Relaxed structures: FeZnAsCl

Biaxial strain was applied to FeZnAsCl in the (001) plane. Positive strain is tensile. Indices refer to the conventional cell of the ordered crystal (Cm). The atoms and the rest of the lattice relaxed, so that the only stress is the imposed one.

FeZnAsCl (Cm), -2.4% biaxial strain in the (001) plane, spin-polarized, relaxed in PBE+D3(BJ) (VASP):
{"group": "Cm", "cell": {"a": 6.737, "b": 3.938, "c": 6.553, "beta": 90.16}, "sites": [["As", "2a", 0.3386, 0, 0.3742], ["Cl", "2a", 0.4971, 0.5, 0.8834], ["Fe", "2a", 0.3286, 0, 0.016], ["Zn", "2a", 0.0024, 0, 0.4764]]}

FeZnAsCl (Cm), -1.2% biaxial strain in the (001) plane, spin-polarized, relaxed in PBE+D3(BJ) (VASP):
{"group": "Cm", "cell": {"a": 6.82, "b": 3.987, "c": 6.472, "beta": 90.09}, "sites": [["As", "2a", 0.1618, 0.5, 0.6212], ["Cl", "2a", 0.0026, 0, 0.1132], ["Fe", "2a", 0.171, 0.5, 0.985], ["Zn", "2a", 0.498, 0.5, 0.5306]]}

FeZnAsCl (Cm), +1.2% biaxial strain in the (001) plane, spin-polarized, relaxed in PBE+D3(BJ) (VASP):
{"group": "Cm", "cell": {"a": 14.362, "b": 4.084, "c": 6.986, "beta": 119.04}, "sites": [["As", "2a", 0.1944, 0.5, 0.0337], ["As", "2a", 0.1948, 0, 0.534], ["Cl", "2a", 0.4468, 0.5, 0.9432], ["Cl", "2a", 0.4469, 0, 0.4428], ["Fe", "2a", 0.0056, 0.5, 0.8335], ["Fe", "2a", 0.006, 0, 0.3339], ["Zn", "2a", 0.2277, 0, 0.231], ["Zn", "2a", 0.2278, 0.5, 0.7312]]}

FeZnAsCl (Cm), +2.4% biaxial strain in the (001) plane, spin-polarized, relaxed in PBE+D3(BJ) (VASP):
{"group": "Cm", "cell": {"a": 14.119, "b": 4.132, "c": 7.068, "beta": 119.65}, "sites": [["As", "2a", 0.197, 0, 0.5367], ["As", "2a", 0.1988, 0.5, 0.0384], ["Cl", "2a", 0.4485, 0, 0.4451], ["Cl", "2a", 0.4489, 0.5, 0.9436], ["Fe", "2a", 0.003, 0, 0.3304], ["Fe", "2a", 0.0049, 0.5, 0.8324], ["Zn", "2a", 0.2244, 0.5, 0.7277], ["Zn", "2a", 0.2246, 0, 0.2289]]}

FeZnAsCl (Cm), +2.4% biaxial strain in the (001) plane, other dimensions held, spin-polarized, relaxed in PBE+D3(BJ) (VASP):
{"group": "Cm", "cell": {"a": 7.068, "b": 4.132, "c": 6.383, "beta": 90.02}, "sites": [["As", "2a", 0.1618, 0.5, 0.6102], ["Cl", "2a", 0.0024, 0, 0.1033], ["Fe", "2a", 0.1714, 0.5, 0.9831], ["Zn", "2a", 0.4977, 0.5, 0.5533]]}
